Relaxed structures: PbSi5Ge6

In PbSi5Ge6, one Ge atom in 18 (site 2 of 6) was replaced by P, As or Bi. All runs used one cell of 36 atoms, in which the atoms and the lattice relaxed.

P substituting for Ge (site 2 of 6) in PbSi5Ge6 (P3m1), 1 in 18, relaxed in r2SCAN:
{"group": "P31m", "cell": {"a": 6.882, "c": 19.948}, "sites": [["Ge", "1a", 0, 0, 0.1859], ["Ge", "1a", 0, 0, 0.3099], ["Ge", "1a", 0, 0, 0.9845], ["Ge", "2b", "1/3", "2/3", 0.1867], ["Ge", "2b", "1/3", "2/3", 0.3109], ["Ge", "2b", "1/3", "2/3", 0.6285], ["Ge", "2b", "1/3", "2/3", 0.9832], ["Ge", "3c", 0, 0.6659, 0.0261], ["Ge", "3c", 0, 0.668, 0.353], ["P", "1a", 0, 0, 0.6274], ["Pb", "3c", 0, 0.6688, 0.691], ["Si", "1a", 0, 0, 0.5128], ["Si", "1a", 0, 0, 0.8636], ["Si", "2b", "1/3", "2/3", 0.5091], ["Si", "2b", "1/3", "2/3", 0.8617], ["Si", "3c", 0, 0.6661, 0.1472], ["Si", "3c", 0, 0.6676, 0.4743], ["Si", "3c", 0, 0.6691, 0.8271]]}

P substituting for Ge (site 2 of 6) in PbSi5Ge6 (P3m1), 1 in 18, relaxed in PBEsol:
{"group": "P31m", "cell": {"a": 6.874, "c": 19.877}, "sites": [["Ge", "1a", 0, 0, 0.0155], ["Ge", "1a", 0, 0, 0.6902], ["Ge", "1a", 0, 0, 0.8145], ["Ge", "2b", "1/3", "2/3", 0.0172], ["Ge", "2b", "1/3", "2/3", 0.3715], ["Ge", "2b", "1/3", "2/3", 0.6887], ["Ge", "2b", "1/3", "2/3", 0.8133], ["Ge", "3c", 0, 0.6656, 0.9743], ["Ge", "3c", 0, 0.6684, 0.6468], ["P", "1a", 0, 0, 0.3717], ["Pb", "3c", 0, 0.6688, 0.3086], ["Si", "1a", 0, 0, 0.1367], ["Si", "1a", 0, 0, 0.4868], ["Si", "2b", "1/3", "2/3", 0.1389], ["Si", "2b", "1/3", "2/3", 0.4913], ["Si", "3c", 0, 0.6659, 0.8528], ["Si", "3c", 0, 0.6681, 0.5253], ["Si", "3c", 0, 0.6693, 0.1729]]}

As substituting for Ge (site 2 of 6) in PbSi5Ge6 (P3m1), 1 in 18, relaxed in r2SCAN:
{"group": "P31m", "cell": {"a": 6.893, "c": 20.0}, "sites": [["As", "1a", 0, 0, 0.6281], ["Ge", "1a", 0, 0, 0.1861], ["Ge", "1a", 0, 0, 0.3099], ["Ge", "1a", 0, 0, 0.9844], ["Ge", "2b", "1/3", "2/3", 0.1862], ["Ge", "2b", "1/3", "2/3", 0.3101], ["Ge", "2b", "1/3", "2/3", 0.6285], ["Ge", "2b", "1/3", "2/3", 0.9839], ["Ge", "3c", 0, 0.3331, 0.3521], ["Ge", "3c", 0, 0.3336, 0.0263], ["Pb", "3c", 0, 0.3398, 0.6927], ["Si", "1a", 0, 0, 0.5087], ["Si", "1a", 0, 0, 0.8634], ["Si", "2b", "1/3", "2/3", 0.509], ["Si", "2b", "1/3", "2/3", 0.8629], ["Si", "3c", 0, 0.3322, 0.8281], ["Si", "3c", 0, 0.3334, 0.1471], ["Si", "3c", 0, 0.3336, 0.4731]]}

As substituting for Ge (site 2 of 6) in PbSi5Ge6 (P3m1), 1 in 18, relaxed in PBEsol:
{"group": "P31m", "cell": {"a": 6.883, "c": 19.943}, "sites": [["As", "1a", 0, 0, 0.6287], ["Ge", "1a", 0, 0, 0.1859], ["Ge", "1a", 0, 0, 0.3099], ["Ge", "1a", 0, 0, 0.9842], ["Ge", "2b", "1/3", "2/3", 0.1861], ["Ge", "2b", "1/3", "2/3", 0.3102], ["Ge", "2b", "1/3", "2/3", 0.6281], ["Ge", "2b", "1/3", "2/3", 0.9837], ["Ge", "3c", 0, 0.3329, 0.3523], ["Ge", "3c", 0, 0.3337, 0.026], ["Pb", "3c", 0, 0.3404, 0.6933], ["Si", "1a", 0, 0, 0.5087], ["Si", "1a", 0, 0, 0.8631], ["Si", "2b", "1/3", "2/3", 0.5083], ["Si", "2b", "1/3", "2/3", 0.8626], ["Si", "3c", 0, 0.3323, 0.8284], ["Si", "3c", 0, 0.3333, 0.4734], ["Si", "3c", 0, 0.3334, 0.1471]]}

Bi substituting for Ge (site 2 of 6) in PbSi5Ge6 (P3m1), 1 in 18, relaxed in r2SCAN:
{"group": "P31m", "cell": {"a": 6.903, "c": 20.26}, "sites": [["Bi", "1a", 0, 0, 0.6292], ["Ge", "1a", 0, 0, 0.1864], ["Ge", "1a", 0, 0, 0.309], ["Ge", "1a", 0, 0, 0.9845], ["Ge", "2b", "1/3", "2/3", 0.185], ["Ge", "2b", "1/3", "2/3", 0.3072], ["Ge", "2b", "1/3", "2/3", 0.626], ["Ge", "2b", "1/3", "2/3", 0.9867], ["Ge", "3c", 0, 0.3322, 0.0276], ["Ge", "3c", 0, 0.3355, 0.3494], ["Pb", "3c", 0, 0.3672, 0.6984], ["Si", "1a", 0, 0, 0.4977], ["Si", "1a", 0, 0, 0.8643], ["Si", "2b", "1/3", "2/3", 0.5065], ["Si", "2b", "1/3", "2/3", 0.8675], ["Si", "3c", 0, 0.3323, 0.147], ["Si", "3c", 0, 0.3359, 0.8324], ["Si", "3c", 0, 0.3362, 0.4689]]}

Bi substituting for Ge (site 2 of 6) in PbSi5Ge6 (P3m1), 1 in 18, relaxed in PBEsol:
{"group": "P31m", "cell": {"a": 6.88, "c": 20.26}, "sites": [["Bi", "1a", 0, 0, 0.3704], ["Ge", "1a", 0, 0, 0.0156], ["Ge", "1a", 0, 0, 0.6911], ["Ge", "1a", 0, 0, 0.8136], ["Ge", "2b", "1/3", "2/3", 0.0131], ["Ge", "2b", "1/3", "2/3", 0.3755], ["Ge", "2b", "1/3", "2/3", 0.6931], ["Ge", "2b", "1/3", "2/3", 0.8152], ["Ge", "3c", 0, 0.6646, 0.6508], ["Ge", "3c", 0, 0.668, 0.9722], ["Pb", "3c", 0, 0.6289, 0.3003], ["Si", "1a", 0, 0, 0.1355], ["Si", "1a", 0, 0, 0.5021], ["Si", "2b", "1/3", "2/3", 0.1322], ["Si", "2b", "1/3", "2/3", 0.4949], ["Si", "3c", 0, 0.6641, 0.5315], ["Si", "3c", 0, 0.6642, 0.1668], ["Si", "3c", 0, 0.6678, 0.853]]}
